Relaxed structures: HfSi5N8

One point defect at a time was put into HfSi5N8: N vacancy (next to 3 Si); Si vacancy (site 1 of 2). The perfect cell has 28 atoms. Its lattice was held, and the atoms relaxed.

A neutral N vacancy (next to 3 Si) in HfSi5N8 (I-4), 28-atom cell, spin-polarized, relaxed in PBEsol (VASP):
27
Lattice="0 0 6.5854 -6.6728 0 0 0 -6.6728 0" pbc="T T T"
Si -0.101 -6.636 0.093
N -3.049 -5.005 0.526
N -3.627 -1.699 0.562
Si -1.665 -4.042 0.86
Si -4.96 -2.747 0.867
N -0.238 -5.104 1.002
Hf -3.358 -0.004 1.584
N -1.812 -3.054 2.326
Si -0.728 -1.541 2.301
N -4.769 -3.664 2.375
Si -5.919 -5.041 2.473
N -4.969 -6.443 2.718
N -1.795 -0.252 2.766
Si -3.294 -3.329 3.316
N -6.412 -1.676 3.729
N -0.26 -4.998 3.856
Si -1.669 -5.921 4.141
Si -5.03 -0.763 4.142
N -3.068 -4.82 4.293
N -3.59 -1.851 4.291
Hf -6.664 -3.305 4.85
N -1.54 -0.229 5.625
N -5.204 -6.472 5.659
Si -4.09 -5.014 5.736
Si -2.593 -1.688 5.757
N -5.073 -3.652 5.99
N -1.515 -2.98 6.09

A neutral Si vacancy (site 1 of 2) in HfSi5N8 (I-4), 28-atom cell, relaxed in PBEsol (VASP):
27
Lattice="0 0 6.5854 -6.6728 0 0 0 -6.6728 0" pbc="T T T"
N -3.038 -5.039 0.58
N -3.492 -1.692 0.625
Si -1.637 -4.103 0.796
Si -4.977 -2.589 0.808
N -0.318 -5.208 1.01
N -6.4 -1.45 0.963
Hf -3.786 -6.643 1.644
Si -0.967 -1.537 2.227
N -1.759 -3.114 2.294
Si -6.052 -4.982 2.43
N -4.897 -3.582 2.366
N -1.92 -0.191 2.62
Si -3.265 -3.369 3.336
N -5.33 -0.342 3.257
N -6.156 -1.221 3.5
N -0.242 -4.922 3.908
Si -1.688 -5.943 4.08
N -3.164 -4.94 4.219
N -3.353 -2.022 4.289
Hf -6.551 -3.058 4.723
N -1.336 -0.333 5.479
Si -2.524 -1.761 5.71
Si -4.098 -4.989 5.787
N -5.115 -3.568 5.988
N -1.411 -3.082 6.015
N -5 -6.365 6.129
Si -6.595 -6.621 6.568
